Relaxed structures: HfPtNiZn

In HfPtNiZn, one Hf atom in 8 was replaced by Sc or Zr. All runs used one cell of 32 atoms, in which the atoms and the lattice relaxed.

HfPtNiZn (I-4m2), relaxed in PBEsol:
{"group": "I-4m2", "cell": {"a": 3.958, "c": 7.459}, "sites": [["Hf", "2a", 0, 0, 0], ["Ni", "2c", 0, 0.5, 0.25], ["Pt", "2d", 0, 0.5, 0.75], ["Zn", "2b", 0, 0, 0.5]]}

HfPtNiZn (I-4m2), relaxed in HSE06:
{"group": "I-4m2", "cell": {"a": 4.003, "c": 7.462}, "sites": [["Hf", "2a", 0, 0, 0], ["Ni", "2c", 0, 0.5, 0.25], ["Pt", "2d", 0, 0.5, 0.75], ["Zn", "2b", 0, 0, 0.5]]}

Sc substituting for Hf in HfPtNiZn (I-4m2), 1 in 8, relaxed in r2SCAN:
{"group": "I-4m2", "cell": {"a": 7.927, "c": 15.06}, "sites": [["Hf", "2b", 0, 0, 0.5], ["Hf", "4f", 0, 0.5, 0.5002], ["Hf", "8h", 0.2498, 0.2502, 0.25], ["Ni", "8i", 0, 0.249, 0.6249], ["Ni", "8i", 0, 0.2515, 0.126], ["Pt", "8i", 0, 0.2496, 0.3753], ["Pt", "8i", 0, 0.2508, 0.8746], ["Sc", "2a", 0, 0, 0], ["Zn", "2c", 0, 0.5, 0.25], ["Zn", "2d", 0, 0.5, 0.75], ["Zn", "4e", 0, 0, 0.2492], ["Zn", "8g", 0.248, 0.248, 0]]}

Sc substituting for Hf in HfPtNiZn (I-4m2), 1 in 8, relaxed in PBEsol:
{"group": "I-4m2", "cell": {"a": 7.878, "c": 15.013}, "sites": [["Hf", "2b", 0, 0, 0.5], ["Hf", "4f", 0, 0.5, 0.5003], ["Hf", "8h", 0.2498, 0.2502, 0.25], ["Ni", "8i", 0, 0.249, 0.625], ["Ni", "8i", 0, 0.2515, 0.1259], ["Pt", "8i", 0, 0.2497, 0.3753], ["Pt", "8i", 0, 0.2504, 0.8747], ["Sc", "2a", 0, 0, 0], ["Zn", "2c", 0, 0.5, 0.25], ["Zn", "2d", 0, 0.5, 0.75], ["Zn", "4e", 0, 0, 0.2493], ["Zn", "8g", 0.248, 0.248, 0]]}

Sc substituting for Hf in HfPtNiZn (I-4m2), 1 in 8, relaxed in HSE06:
{"group": "I-4m2", "cell": {"a": 7.964, "c": 15.04}, "sites": [["Hf", "2b", 0, 0, 0.5], ["Hf", "4f", 0, 0.5, 0.5002], ["Hf", "8h", 0.2498, 0.2502, 0.25], ["Ni", "8i", 0, 0.2492, 0.6248], ["Ni", "8i", 0, 0.2511, 0.1257], ["Pt", "8i", 0, 0.2497, 0.3753], ["Pt", "8i", 0, 0.2511, 0.8743], ["Sc", "2a", 0, 0, 0], ["Zn", "2c", 0, 0.5, 0.25], ["Zn", "2d", 0, 0.5, 0.75], ["Zn", "4e", 0, 0, 0.2493], ["Zn", "8g", 0.2479, 0.2479, 0]]}

Zr substituting for Hf in HfPtNiZn (I-4m2), 1 in 8, relaxed in r2SCAN:
{"group": "I-4m2", "cell": {"a": 7.977, "c": 14.955}, "sites": [["Hf", "2b", 0, 0, 0.5], ["Hf", "4f", 0, 0.5, 0.0004], ["Hf", "8h", 0.2499, 0.2501, 0.75], ["Ni", "8i", 0, 0.2499, 0.625], ["Ni", "8i", 0, 0.2508, 0.1257], ["Pt", "8i", 0, 0.2497, 0.3748], ["Pt", "8i", 0, 0.2515, 0.8745], ["Zn", "2c", 0, 0.5, 0.25], ["Zn", "2d", 0, 0.5, 0.75], ["Zn", "4e", 0, 0, 0.2494], ["Zn", "8g", 0.2494, 0.2494, 0.5], ["Zr", "2a", 0, 0, 0]]}

Zr substituting for Hf in HfPtNiZn (I-4m2), 1 in 8, relaxed in PBEsol:
{"group": "I-4m2", "cell": {"a": 7.926, "c": 14.915}, "sites": [["Hf", "2b", 0, 0, 0.5], ["Hf", "4f", 0, 0.5, 0.0003], ["Hf", "8h", 0.2499, 0.2501, 0.75], ["Ni", "8i", 0, 0.2499, 0.625], ["Ni", "8i", 0, 0.2507, 0.1256], ["Pt", "8i", 0, 0.2497, 0.3749], ["Pt", "8i", 0, 0.2513, 0.8746], ["Zn", "2c", 0, 0.5, 0.25], ["Zn", "2d", 0, 0.5, 0.75], ["Zn", "4e", 0, 0, 0.2495], ["Zn", "8g", 0.2495, 0.2495, 0.5], ["Zr", "2a", 0, 0, 0]]}

Zr substituting for Hf in HfPtNiZn (I-4m2), 1 in 8, relaxed in HSE06:
{"group": "I-4m2", "cell": {"a": 8.011, "c": 14.921}, "sites": [["Hf", "2b", 0, 0, 0.5], ["Hf", "4f", 0, 0.5, 0.0003], ["Hf", "8h", 0.2499, 0.2501, 0.75], ["Ni", "8i", 0, 0.2499, 0.625], ["Ni", "8i", 0, 0.2504, 0.1254], ["Pt", "8i", 0, 0.2498, 0.3749], ["Pt", "8i", 0, 0.251, 0.8747], ["Zn", "2c", 0, 0.5, 0.25], ["Zn", "2d", 0, 0.5, 0.75], ["Zn", "4e", 0, 0, 0.2496], ["Zn", "8g", 0.2497, 0.2497, 0.5], ["Zr", "2a", 0, 0, 0]]}
